Relaxed structures: In3Ga3SSe5

Biaxial strain was applied to In3Ga3SSe5 in the (001) plane. Positive strain is tensile. Indices refer to the conventional cell of the ordered crystal (Cm). The atoms and the rest of the lattice relaxed, so that the only stress is the imposed one.

In3Ga3SSe5 (Cm), relaxed in r2SCAN+D3(BJ):
{"group": "Cm", "cell": {"a": 16.788, "b": 3.846, "c": 12.049, "beta": 124.62}, "sites": [["Ga", "2a", 0.0067, 0, 0.9954], ["Ga", "2a", 0.1344, 0, 0.9538], ["Ga", "2a", 0.4847, 0, 0.6299], ["In", "2a", 0.1705, 0.5, 0.3378], ["In", "2a", 0.3164, 0.5, 0.2978], ["In", "2a", 0.3455, 0, 0.6664], ["S", "2a", 0.086, 0, 0.7275], ["Se", "2a", 0.159, 0, 0.4739], ["Se", "2a", 0.2482, 0.5, 0.0372], ["Se", "2a", 0.3372, 0.5, 0.8067], ["Se", "2a", 0.4465, 0, 0.4003], ["Se", "2a", 0.4959, 0, 0.1155]]}

In3Ga3SSe5 (Cm), relaxed in HSE06+D3(BJ):
{"group": "Cm", "cell": {"a": 16.291, "b": 3.813, "c": 11.854, "beta": 123.93}, "sites": [["Ga", "2a", 0.0121, 0.5, 0.3697], ["Ga", "2a", 0.3635, 0.5, 0.0459], ["Ga", "2a", 0.4958, 0.5, 0.0044], ["In", "2a", 0.1553, 0.5, 0.3332], ["In", "2a", 0.1826, 0, 0.7027], ["In", "2a", 0.3322, 0, 0.6629], ["S", "2a", 0.4089, 0.5, 0.2722], ["Se", "2a", 0.0092, 0.5, 0.8842], ["Se", "2a", 0.0506, 0.5, 0.6009], ["Se", "2a", 0.1677, 0, 0.1944], ["Se", "2a", 0.2473, 0, 0.9621], ["Se", "2a", 0.344, 0.5, 0.5251]]}

In3Ga3SSe5 (Cm), +0.5% biaxial strain in the (001) plane, relaxed in r2SCAN+D3(BJ):
{"group": "Cm", "cell": {"a": 16.868, "b": 3.865, "c": 12.052, "beta": 124.8}, "sites": [["Ga", "2a", 0.0159, 0.5, 0.3702], ["Ga", "2a", 0.3658, 0.5, 0.0461], ["Ga", "2a", 0.4927, 0.5, 0.0042], ["In", "2a", 0.1543, 0.5, 0.3333], ["In", "2a", 0.1837, 0, 0.7019], ["In", "2a", 0.3288, 0, 0.6616], ["S", "2a", 0.4152, 0.5, 0.273], ["Se", "2a", 0.0032, 0.5, 0.8845], ["Se", "2a", 0.0543, 0.5, 0.6], ["Se", "2a", 0.162, 0, 0.1933], ["Se", "2a", 0.2528, 0, 0.9632], ["Se", "2a", 0.3405, 0.5, 0.5263]]}

In3Ga3SSe5 (Cm), +0.5% biaxial strain in the (001) plane, relaxed in rVV10:
{"group": "Cm", "cell": {"a": 16.738, "b": 3.957, "c": 12.162, "beta": 123.71}, "sites": [["Ga", "2a", 0.0137, 0.5, 0.3697], ["Ga", "2a", 0.3636, 0.5, 0.0464], ["Ga", "2a", 0.4944, 0.5, 0.0036], ["In", "2a", 0.1561, 0.5, 0.3322], ["In", "2a", 0.1822, 0, 0.7033], ["In", "2a", 0.3312, 0, 0.6622], ["S", "2a", 0.4113, 0.5, 0.2731], ["Se", "2a", 0.0075, 0.5, 0.8839], ["Se", "2a", 0.0511, 0.5, 0.6009], ["Se", "2a", 0.1659, 0, 0.1926], ["Se", "2a", 0.2484, 0, 0.964], ["Se", "2a", 0.3439, 0.5, 0.5259]]}

In3Ga3SSe5 (Cm), +0.5% biaxial strain in the (001) plane, relaxed in HSE06+D3(BJ):
{"group": "Cm", "cell": {"a": 16.373, "b": 3.832, "c": 11.855, "beta": 124.13}, "sites": [["Ga", "2a", 0.0127, 0.5, 0.3697], ["Ga", "2a", 0.3636, 0.5, 0.0457], ["Ga", "2a", 0.4952, 0.5, 0.0041], ["In", "2a", 0.1552, 0.5, 0.333], ["In", "2a", 0.1825, 0, 0.7023], ["In", "2a", 0.3314, 0, 0.6623], ["S", "2a", 0.4101, 0.5, 0.2727], ["Se", "2a", 0.0083, 0.5, 0.8842], ["Se", "2a", 0.0513, 0.5, 0.6013], ["Se", "2a", 0.1669, 0, 0.1944], ["Se", "2a", 0.2482, 0, 0.9625], ["Se", "2a", 0.3437, 0.5, 0.5255]]}

In3Ga3SSe5 (Cm), +1% biaxial strain in the (001) plane, relaxed in r2SCAN+D3(BJ):
{"group": "Cm", "cell": {"a": 16.952, "b": 3.885, "c": 12.054, "beta": 124.99}, "sites": [["Ga", "2a", 0.0079, 0, 0.9963], ["Ga", "2a", 0.1339, 0, 0.9538], ["Ga", "2a", 0.4835, 0, 0.6297], ["In", "2a", 0.1719, 0.5, 0.339], ["In", "2a", 0.3163, 0.5, 0.2983], ["In", "2a", 0.3459, 0, 0.667], ["S", "2a", 0.0837, 0, 0.7264], ["Se", "2a", 0.16, 0, 0.4735], ["Se", "2a", 0.2462, 0.5, 0.0363], ["Se", "2a", 0.3388, 0.5, 0.8069], ["Se", "2a", 0.4449, 0, 0.3995], ["Se", "2a", 0.4978, 0, 0.1156]]}

In3Ga3SSe5 (Cm), +1% biaxial strain in the (001) plane, relaxed in rVV10:
{"group": "Cm", "cell": {"a": 16.822, "b": 3.976, "c": 12.159, "beta": 123.89}, "sites": [["Ga", "2a", 0.0144, 0.5, 0.3699], ["Ga", "2a", 0.3638, 0.5, 0.0465], ["Ga", "2a", 0.4937, 0.5, 0.0031], ["In", "2a", 0.1559, 0.5, 0.3319], ["In", "2a", 0.1821, 0, 0.703], ["In", "2a", 0.3304, 0, 0.6615], ["S", "2a", 0.4126, 0.5, 0.2737], ["Se", "2a", 0.0065, 0.5, 0.8837], ["Se", "2a", 0.0518, 0.5, 0.6014], ["Se", "2a", 0.1651, 0, 0.1923], ["Se", "2a", 0.2494, 0, 0.9646], ["Se", "2a", 0.3434, 0.5, 0.5261]]}

In3Ga3SSe5 (Cm), +1% biaxial strain in the (001) plane, relaxed in HSE06+D3(BJ):
{"group": "Cm", "cell": {"a": 16.455, "b": 3.851, "c": 11.857, "beta": 124.32}, "sites": [["Ga", "2a", 0.0054, 0, 0.9963], ["Ga", "2a", 0.1361, 0, 0.9544], ["Ga", "2a", 0.4867, 0, 0.6302], ["In", "2a", 0.1693, 0.5, 0.3383], ["In", "2a", 0.3176, 0.5, 0.2981], ["In", "2a", 0.3449, 0, 0.6672], ["S", "2a", 0.0887, 0, 0.7268], ["Se", "2a", 0.1567, 0, 0.4741], ["Se", "2a", 0.2508, 0.5, 0.037], ["Se", "2a", 0.3338, 0.5, 0.8057], ["Se", "2a", 0.448, 0, 0.3984], ["Se", "2a", 0.4927, 0, 0.1158]]}

In3Ga3SSe5 (Cm), +1.5% biaxial strain in the (001) plane, relaxed in r2SCAN+D3(BJ):
{"group": "Cm", "cell": {"a": 17.036, "b": 3.904, "c": 12.052, "beta": 125.15}, "sites": [["Ga", "2a", 0.0086, 0, 0.9967], ["Ga", "2a", 0.1336, 0, 0.9537], ["Ga", "2a", 0.4828, 0, 0.6295], ["In", "2a", 0.1726, 0.5, 0.3397], ["In", "2a", 0.3162, 0.5, 0.2985], ["In", "2a", 0.3462, 0, 0.6674], ["S", "2a", 0.0824, 0, 0.7258], ["Se", "2a", 0.1606, 0, 0.4735], ["Se", "2a", 0.2452, 0.5, 0.0357], ["Se", "2a", 0.3397, 0.5, 0.8072], ["Se", "2a", 0.4441, 0, 0.3989], ["Se", "2a", 0.4988, 0, 0.1158]]}

In3Ga3SSe5 (Cm), +1.5% biaxial strain in the (001) plane, relaxed in rVV10:
{"group": "Cm", "cell": {"a": 16.905, "b": 3.996, "c": 12.154, "beta": 124.06}, "sites": [["Ga", "2a", 0.0151, 0.5, 0.3702], ["Ga", "2a", 0.3641, 0.5, 0.0466], ["Ga", "2a", 0.4931, 0.5, 0.0026], ["In", "2a", 0.1558, 0.5, 0.3316], ["In", "2a", 0.1822, 0, 0.7029], ["In", "2a", 0.3296, 0, 0.6608], ["S", "2a", 0.4139, 0.5, 0.2744], ["Se", "2a", 0.0055, 0.5, 0.8834], ["Se", "2a", 0.0526, 0.5, 0.6019], ["Se", "2a", 0.1642, 0, 0.192], ["Se", "2a", 0.2504, 0, 0.9652], ["Se", "2a", 0.3429, 0.5, 0.5262]]}

In3Ga3SSe5 (Cm), +1.5% biaxial strain in the (001) plane, relaxed in HSE06+D3(BJ):
{"group": "Cm", "cell": {"a": 16.536, "b": 3.87, "c": 11.858, "beta": 124.51}, "sites": [["Ga", "2a", 0.014, 0.5, 0.3699], ["Ga", "2a", 0.3641, 0.5, 0.0456], ["Ga", "2a", 0.494, 0.5, 0.0033], ["In", "2a", 0.1549, 0.5, 0.3325], ["In", "2a", 0.1824, 0, 0.7016], ["In", "2a", 0.3299, 0, 0.6611], ["S", "2a", 0.4125, 0.5, 0.2738], ["Se", "2a", 0.0063, 0.5, 0.8841], ["Se", "2a", 0.0527, 0.5, 0.6019], ["Se", "2a", 0.1654, 0, 0.1941], ["Se", "2a", 0.2502, 0, 0.9635], ["Se", "2a", 0.3428, 0.5, 0.5262]]}

In3Ga3SSe5 (Cm), +1.5% biaxial strain in the (001) plane, other dimensions held, relaxed in r2SCAN+D3(BJ):
{"group": "Cm", "cell": {"a": 17.036, "b": 3.904, "c": 12.107, "beta": 125.0}, "sites": [["Ga", "2a", 0.0084, 0, 0.9962], ["Ga", "2a", 0.1337, 0, 0.9536], ["Ga", "2a", 0.4828, 0, 0.6299], ["In", "2a", 0.1723, 0.5, 0.3389], ["In", "2a", 0.3162, 0.5, 0.2983], ["In", "2a", 0.3459, 0, 0.6673], ["S", "2a", 0.0824, 0, 0.7264], ["Se", "2a", 0.1609, 0, 0.4729], ["Se", "2a", 0.2453, 0.5, 0.0363], ["Se", "2a", 0.3399, 0.5, 0.8071], ["Se", "2a", 0.4441, 0, 0.4001], ["Se", "2a", 0.4989, 0, 0.1153]]}

In3Ga3SSe5 (Cm), +1.5% biaxial strain in the (001) plane, other dimensions held, relaxed in rVV10:
{"group": "Cm", "cell": {"a": 16.905, "b": 3.996, "c": 12.221, "beta": 123.91}, "sites": [["Ga", "2a", 0.015, 0.5, 0.3697], ["Ga", "2a", 0.364, 0.5, 0.0467], ["Ga", "2a", 0.4932, 0.5, 0.0031], ["In", "2a", 0.1561, 0.5, 0.3317], ["In", "2a", 0.1822, 0, 0.703], ["In", "2a", 0.3301, 0, 0.6617], ["S", "2a", 0.4138, 0.5, 0.2737], ["Se", "2a", 0.0054, 0.5, 0.884], ["Se", "2a", 0.0525, 0.5, 0.6007], ["Se", "2a", 0.164, 0, 0.1921], ["Se", "2a", 0.2502, 0, 0.9644], ["Se", "2a", 0.3427, 0.5, 0.5268]]}

In3Ga3SSe5 (Cm), +1.5% biaxial strain in the (001) plane, other dimensions held, relaxed in HSE06+D3(BJ):
{"group": "Cm", "cell": {"a": 16.536, "b": 3.87, "c": 11.912, "beta": 124.33}, "sites": [["Ga", "2a", 0.0141, 0.5, 0.3697], ["Ga", "2a", 0.3641, 0.5, 0.0459], ["Ga", "2a", 0.4941, 0.5, 0.0037], ["In", "2a", 0.1552, 0.5, 0.3325], ["In", "2a", 0.1824, 0, 0.7019], ["In", "2a", 0.3303, 0, 0.6618], ["S", "2a", 0.4126, 0.5, 0.2734], ["Se", "2a", 0.0061, 0.5, 0.8844], ["Se", "2a", 0.0527, 0.5, 0.6009], ["Se", "2a", 0.1651, 0, 0.194], ["Se", "2a", 0.2501, 0, 0.9629], ["Se", "2a", 0.3425, 0.5, 0.5266]]}
